Hf2ZrInC (P4/mmm)

This crystal was derived from Hf2TiInC (P4/mmm) by replacing Ti by Zr.

Method
Our DFT code relaxed the cell in r2SCAN, with our DFT code's soft PAW datasets, plane waves to 500 eV, Gaussian smearing of 0.1 eV. A copy was also relaxed with the hybrid HSE06 (our DFT code).

Computing times, on virtual CPUs of a shared AMD EPYC server
Method | k-points | One run
r2SCAN (our DFT code) | 8×8×9 | 46 s on 1 CPU
r2SCAN (VASP) | 8×8×9 | not given
SCAN (VASP) | 8×8×9 | not given
HSE06 (our DFT code) | 8×8×9 | 72 s on 6 CPUs
One run is the wall time to compute the 5-atom cell from scratch, at fixed geometry with those k-points, plus any analysis of its bands, orbitals and charges, which differs between methods.

The formation energy's elemental references include diamond-cubic C. The plasma energy is the unscreened one, from the bands' slopes on the Fermi surface, which was sampled on a fine grid of its own, and not on the k-mesh. It is not the plasmon's energy, which is shifted by transitions between bands. Among metals that have been measured, Drude fits to optical data mostly come within 10% of such values for simple and noble metals. They are up to about 40% lower for transition metals and their compounds, and lower still for strongly correlated ones. The mean over directions is a root mean square. Spin-orbit coupling can matter with Hf: in tests on metals with 5d elements, it lowered the plasma energy by 5% typically and 17% at most. The product ρλ of resistivity and mean free path follows from the Fermi surface alone, which was sampled on a fine grid of its own, and not on the k-mesh. It assumes one mean free path λ for all electrons, and gives neither ρ nor λ by itself. The smaller it is, the less resistivity a thin film's or wire's surfaces add. As a guide to real films it is rough: among metals that have been measured, fits to resistivity against thickness match it for some, and are larger for most, at times tenfold. The mean over directions is a harmonic one. Spin-orbit coupling can matter with Hf: in tests on W and Pt, it raised ρλ by 10 to 25%. HSE06 tends to make a metal's bands too wide and its moments too large, so a GGA is often nearer to measurement.

Structure
The crystal is tetragonal (P4/mmm). Its primitive cell in JSON:
{"lattice_angstrom": [[4.4925, 0.0, 0.0], [0.0, 4.4925, 0.0], [0.0, 0.0, 4.5839]], "species": ["C", "Zr", "In", "Hf", "Hf"], "fractional": [[0.0, 0.0, 0.5], [0.0, 0.0, 0.0], [0.5, 0.5, 0.0], [0.0, 0.5, 0.5], [0.5, 0.0, 0.5]]}

Properties
Property | Method and value
Formation energy (eV/atom) | r2SCAN gives −0.603, HSE06 gives −0.580
Volume per atom (Å³) | r2SCAN gives 18.50, HSE06 gives 18.46
Drude plasma energy (mean over directions), in eV | r2SCAN gives 3.38
Resistivity times mean free path, ρλ (mean over directions), in 10⁻¹⁶ Ω m² | r2SCAN gives 18.5

It has no band gap in r2SCAN, and the states at the Fermi level are mainly Hf d and Zr d. It has none in HSE06 either.

Stability
At 0 K, r2SCAN finds no imaginary vibration at the zone centre, though the machine-learned potential PET-OMat-S finds it unstable, with imaginary vibration in a supercell of 40 atoms (down to 31i cm⁻¹).